Relaxed structures: Na2BiSbO6

Biaxial strain was applied to Na2BiSbO6 in the (0001) plane. Positive strain is tensile. The atoms and the rest of the lattice relaxed, so that the only stress is the imposed one.

Na2BiSbO6 (R3), -1% biaxial strain in the (0001) plane, relaxed in PBE (VASP):
{"group": "R3", "cell": {"a": 5.478, "c": 16.34}, "sites": [["Bi", "3a", 0, 0, 0.1585], ["Na", "3a", 0, 0, 0.3601], ["Na", "3a", 0, 0, 0.638], ["O", "9b", 0.0016, 0.3852, 0.5726], ["O", "9b", 0.0275, 0.7232, 0.7618], ["Sb", "3a", 0, 0, 0.8402]]}

Na2BiSbO6 (R3), +1% biaxial strain in the (0001) plane, relaxed in PBE (VASP):
{"group": "R3", "cell": {"a": 5.589, "c": 16.155}, "sites": [["Bi", "3a", 0, 0, 0.1585], ["Na", "3a", 0, 0, 0.3631], ["Na", "3a", 0, 0, 0.6356], ["O", "9b", 0.0025, 0.3888, 0.5727], ["O", "9b", 0.029, 0.6351, 0.4281], ["Sb", "3a", 0, 0, 0.8402]]}

Na2BiSbO6 (R3), +2% biaxial strain in the (0001) plane, relaxed in PBE (VASP):
{"group": "R3", "cell": {"a": 5.645, "c": 16.069}, "sites": [["Bi", "3a", 0, 0, 0.8415], ["Na", "3a", 0, 0, 0.3655], ["Na", "3a", 0, 0, 0.6353], ["O", "9b", 0.0569, 0.3362, 0.7606], ["O", "9b", 0.0623, 0.6998, 0.9054], ["Sb", "3a", 0, 0, 0.1599]]}

Na2BiSbO6 (R3), +2% biaxial strain in the (0001) plane, other dimensions held, relaxed in PBE (VASP):
{"group": "R3", "cell": {"a": 5.645, "c": 16.246}, "sites": [["Bi", "3a", 0, 0, 0.8411], ["Na", "3a", 0, 0, 0.3654], ["Na", "3a", 0, 0, 0.6351], ["O", "9b", 0.0571, 0.3367, 0.7613], ["O", "9b", 0.0625, 0.7004, 0.9048], ["Sb", "3a", 0, 0, 0.1602]]}
